Relaxed structures: MoSeTe

One point defect at a time was put into MoSeTe: Mo vacancy (next to 1 Se and 5 Te); Te vacancy (site 1 of 4); Te vacancy (site 4 of 4). The perfect cell has 24 atoms. Its lattice was held, and the atoms relaxed.

MoSeTe (Cm), relaxed in r2SCAN+rVV10 (VASP):
{"group": "Cm", "cell": {"a": 28.161, "b": 3.424, "c": 5.925, "beta": 101.92}, "sites": [["Mo", "2a", 0.129, 0, 0.8], ["Mo", "2a", 0.1292, 0.5, 0.2902], ["Mo", "2a", 0.3707, 0, 0.7102], ["Mo", "2a", 0.3711, 0.5, 0.1996], ["Se", "2a", 0.1877, 0.5, 0.0186], ["Se", "2a", 0.3114, 0, 0.982], ["Se", "2a", 0.3132, 0.5, 0.4796], ["Se", "2a", 0.4302, 0, 0.0962], ["Te", "2a", 0.0611, 0.5, 0.8949], ["Te", "2a", 0.0628, 0, 0.3967], ["Te", "2a", 0.1957, 0, 0.5281], ["Te", "2a", 0.4378, 0.5, 0.6038]]}

MoSeTe (Cm), relaxed in LDA (CP2K):
{"group": "Cm", "cell": {"a": 27.597, "b": 3.389, "c": 5.857, "beta": 102.02}, "sites": [["Mo", "2a", 0.1293, 0, 0.8006], ["Mo", "2a", 0.1295, 0.5, 0.2906], ["Mo", "2a", 0.3705, 0, 0.71], ["Mo", "2a", 0.371, 0.5, 0.1989], ["Se", "2a", 0.1888, 0.5, 0.0198], ["Se", "2a", 0.3101, 0, 0.9808], ["Se", "2a", 0.3121, 0.5, 0.4783], ["Se", "2a", 0.4311, 0, 0.0967], ["Te", "2a", 0.0598, 0.5, 0.8942], ["Te", "2a", 0.0616, 0, 0.3955], ["Te", "2a", 0.1974, 0, 0.5299], ["Te", "2a", 0.4391, 0.5, 0.6049]]}

A neutral Mo vacancy (next to 1 Se and 5 Te) in MoSeTe (Cm), 24-atom cell, relaxed in r2SCAN+rVV10 (VASP):
23
Lattice="-1.2117 -3.4243 5.7994 1.2117 -3.4243 -5.7994 14.0803 -1.7121 -0.0304" pbc="T T T"
Mo 11.391 -5.137 -4.673
Te 2.483 -3.596 -3.435
Se 9.422 -5.138 -3.04
Te 5.993 -3.251 -2.89
Te 12.792 -5.138 -2.333
Mo 10.774 -6.848 -1.711
Mo 10.772 -3.423 -1.717
Mo 3.912 -3.424 -1.082
Te 1.868 -1.715 -0.638
Te 1.925 -5.136 -0.232
Se 8.768 -6.844 -0.139
Se 8.768 -3.427 -0.141
Se 5.356 -5.142 -0.025
Se 5.381 -1.713 0.068
Se 11.974 -6.851 0.527
Se 11.973 -3.42 0.519
Mo 10.189 -5.135 1.125
Mo 3.379 -1.712 1.567
Te 1.268 -3.249 2.372
Se 8.226 -5.134 2.753
Te 4.778 -3.598 2.902
Te 11.584 -5.133 3.468
Mo 2.701 -3.426 4.717

A neutral Mo vacancy (next to 1 Se and 5 Te) in MoSeTe (Cm), 24-atom cell, relaxed in rev-vdW-DF2 (VASP):
23
Lattice="-1.2098 -3.4171 5.7847 1.2098 -3.4171 -5.7847 13.9599 -1.7086 -0.0509" pbc="T T T"
Mo 11.308 -5.126 -4.678
Te 2.445 -3.528 -3.451
Se 9.322 -5.126 -3.055
Te 5.978 -3.257 -2.862
Te 12.725 -5.128 -2.34
Mo 10.69 -6.833 -1.725
Mo 10.688 -3.416 -1.731
Mo 3.871 -3.394 -1.085
Te 1.794 -1.711 -0.633
Te 1.86 -5.126 -0.305
Se 8.67 -6.829 -0.161
Se 8.67 -3.421 -0.163
Se 5.292 -5.13 0.017
Se 5.36 -1.709 0.087
Se 11.912 -6.837 0.512
Se 11.911 -3.413 0.505
Mo 10.109 -5.124 1.104
Mo 3.331 -1.705 1.569
Te 1.251 -3.323 2.333
Se 8.129 -5.123 2.722
Te 4.77 -3.566 2.92
Te 11.52 -5.122 3.446
Mo 2.659 -3.442 4.7

A neutral Mo vacancy (next to 1 Se and 5 Te) in MoSeTe (Cm), 24-atom cell, relaxed in LDA (CP2K):
23
Lattice="-1.1972 -3.3888 5.7336 1.1972 -3.3888 -5.7336 13.7985 -1.6944 -0.0537" pbc="T T T"
Mo 11.167 -5.082 -4.648
Te 2.433 -3.489 -3.422
Se 9.211 -5.083 -3.032
Te 5.933 -3.243 -2.823
Te 12.576 -5.083 -2.328
Mo 10.556 -6.776 -1.717
Mo 10.553 -3.386 -1.723
Mo 3.84 -3.366 -1.071
Te 1.778 -1.697 -0.627
Te 1.839 -5.083 -0.313
Se 8.562 -6.77 -0.167
Se 8.561 -3.393 -0.169
Se 5.216 -5.09 0.05
Se 5.305 -1.695 0.088
Se 11.757 -6.78 0.496
Se 11.756 -3.383 0.489
Mo 9.982 -5.081 1.084
Mo 3.306 -1.693 1.561
Te 1.246 -3.306 2.312
Se 8.03 -5.079 2.694
Te 4.735 -3.53 2.903
Te 11.384 -5.079 3.407
Mo 2.642 -3.414 4.663

A neutral Te vacancy (site 1 of 4) in MoSeTe (Cm), 24-atom cell, relaxed in r2SCAN+rVV10 (VASP):
23
Lattice="-1.2117 -3.4243 5.7994 1.2117 -3.4243 -5.7994 14.0803 -1.7121 -0.0304" pbc="T T T"
Mo 11.432 -5.136 -4.629
Te 2.498 -3.423 -3.541
Se 9.462 -5.139 -3.003
Te 6.036 -3.459 -2.776
Te 12.822 -5.128 -2.285
Mo 10.806 -6.848 -1.669
Mo 10.794 -3.425 -1.669
Mo 3.865 -3.342 -1.149
Te 1.845 -5.136 -0.641
Se 8.803 -6.848 -0.091
Se 8.797 -3.425 -0.086
Se 5.23 -5.137 0.016
Se 5.327 -1.712 0.067
Se 12.01 -6.849 0.566
Se 12.005 -3.425 0.565
Mo 10.22 -5.137 1.171
Mo 3.305 -1.712 1.525
Mo 3.276 -5.136 1.641
Te 1.287 -3.425 2.257
Se 8.248 -5.134 2.797
Te 4.824 -3.389 3.024
Te 11.61 -5.145 3.515
Mo 2.653 -3.506 4.649

A neutral Te vacancy (site 1 of 4) in MoSeTe (Cm), 24-atom cell, relaxed in rev-vdW-DF2 (VASP):
23
Lattice="-1.2098 -3.4171 5.7847 1.2098 -3.4171 -5.7847 13.9599 -1.7086 -0.0509" pbc="T T T"
Mo 11.342 -5.125 -4.633
Te 2.448 -3.418 -3.541
Se 9.353 -5.129 -3.019
Te 6.016 -3.451 -2.77
Te 12.745 -5.116 -2.29
Mo 10.714 -6.834 -1.683
Mo 10.699 -3.418 -1.683
Mo 3.832 -3.331 -1.149
Te 1.8 -5.125 -0.648
Se 8.697 -6.834 -0.112
Se 8.69 -3.418 -0.106
Se 5.213 -5.126 0.018
Se 5.319 -1.708 0.069
Se 11.934 -3.418 0.55
Se 11.938 -6.834 0.552
Mo 10.131 -5.126 1.152
Mo 3.272 -1.708 1.513
Mo 3.243 -5.126 1.633
Te 1.238 -3.416 2.243
Se 8.14 -5.123 2.767
Te 4.805 -3.383 3.015
Te 11.535 -5.136 3.495
Mo 2.621 -3.502 4.636

A neutral Te vacancy (site 1 of 4) in MoSeTe (Cm), 24-atom cell, relaxed in LDA (CP2K):
23
Lattice="-1.1972 -3.3888 5.7336 1.1972 -3.3888 -5.7336 13.7985 -1.6944 -0.0537" pbc="T T T"
Mo 11.2 -5.083 -4.6
Te 2.431 -3.39 -3.507
Se 9.239 -5.086 -2.994
Te 5.962 -3.422 -2.742
Te 12.594 -5.075 -2.276
Mo 10.578 -6.778 -1.672
Mo 10.564 -3.389 -1.671
Mo 3.797 -3.296 -1.128
Te 1.781 -5.083 -0.642
Se 8.587 -6.777 -0.115
Se 8.581 -3.389 -0.109
Se 5.155 -5.084 0.013
Se 5.274 -1.694 0.07
Se 11.784 -6.778 0.54
Se 11.778 -3.389 0.538
Mo 10.002 -5.084 1.135
Mo 3.251 -1.694 1.492
Mo 3.218 -5.083 1.617
Te 1.234 -3.387 2.226
Se 8.039 -5.081 2.741
Te 4.764 -3.356 2.992
Te 11.397 -5.092 3.458
Mo 2.599 -3.481 4.605

A neutral Te vacancy (site 4 of 4) in MoSeTe (Cm), 24-atom cell, relaxed in r2SCAN+rVV10 (VASP):
23
Lattice="-1.2117 -3.4243 5.7994 1.2117 -3.4243 -5.7994 14.0803 -1.7121 -0.0304" pbc="T T T"
Mo 11.45 -5.137 -4.609
Te 2.463 -3.424 -3.499
Se 9.475 -5.136 -3.041
Te 6.056 -3.425 -2.754
Mo 10.826 -6.79 -1.722
Mo 10.826 -3.482 -1.721
Mo 3.851 -3.424 -1.17
Te 1.814 -5.129 -0.62
Te 1.814 -1.719 -0.62
Se 8.839 -6.888 -0.138
Se 8.838 -3.385 -0.137
Se 5.231 -5.139 0.095
Se 5.231 -1.709 0.095
Se 12.024 -6.833 0.535
Se 12.025 -3.439 0.535
Mo 10.234 -5.136 1.135
Mo 3.253 -5.139 1.672
Mo 3.252 -1.709 1.671
Te 1.26 -3.424 2.294
Se 8.274 -5.136 2.807
Te 4.838 -3.424 3.047
Te 11.617 -5.137 3.468
Mo 2.628 -3.425 4.629

A neutral Te vacancy (site 4 of 4) in MoSeTe (Cm), 24-atom cell, relaxed in rev-vdW-DF2 (VASP):
23
Lattice="-1.2098 -3.4171 5.7847 1.2098 -3.4171 -5.7847 13.9599 -1.7086 -0.0509" pbc="T T T"
Mo 11.353 -5.121 -4.607
Te 2.417 -3.416 -3.501
Se 9.355 -5.128 -3.056
Te 6.047 -3.417 -2.748
Mo 10.731 -6.77 -1.73
Mo 10.734 -3.483 -1.737
Mo 3.829 -3.416 -1.173
Te 1.774 -5.117 -0.628
Te 1.773 -1.716 -0.628
Se 8.732 -6.875 -0.157
Se 8.735 -3.378 -0.155
Se 5.225 -5.128 0.095
Se 5.224 -1.705 0.095
Se 11.951 -6.821 0.525
Se 11.947 -3.43 0.523
Mo 10.14 -5.129 1.116
Mo 3.228 -5.129 1.664
Mo 3.227 -1.705 1.663
Te 1.217 -3.417 2.277
Se 8.171 -5.125 2.782
Te 4.828 -3.416 3.038
Te 11.536 -5.126 3.451
Mo 2.606 -3.417 4.612

A neutral Te vacancy (site 4 of 4) in MoSeTe (Cm), 24-atom cell, relaxed in LDA (CP2K):
23
Lattice="-1.1972 -3.3888 5.7336 1.1972 -3.3888 -5.7336 13.7985 -1.6944 -0.0537" pbc="T T T"
Mo 11.198 -5.072 -4.583
Te 2.409 -3.39 -3.467
Se 9.235 -5.086 -3.033
Te 6.006 -3.391 -2.721
Mo 10.582 -6.711 -1.713
Mo 10.587 -3.454 -1.727
Mo 3.807 -3.389 -1.157
Te 1.766 -5.078 -0.618
Te 1.764 -1.702 -0.618
Se 8.609 -6.818 -0.163
Se 8.616 -3.348 -0.161
Se 5.177 -5.088 0.094
Se 5.177 -1.692 0.094
Se 11.788 -6.763 0.513
Se 11.779 -3.4 0.508
Mo 9.998 -5.088 1.095
Mo 3.215 -5.087 1.651
Mo 3.213 -1.692 1.65
Te 1.219 -3.39 2.26
Se 8.063 -5.08 2.758
Te 4.801 -3.389 3.014
Te 11.384 -5.082 3.416
Mo 2.597 -3.391 4.576
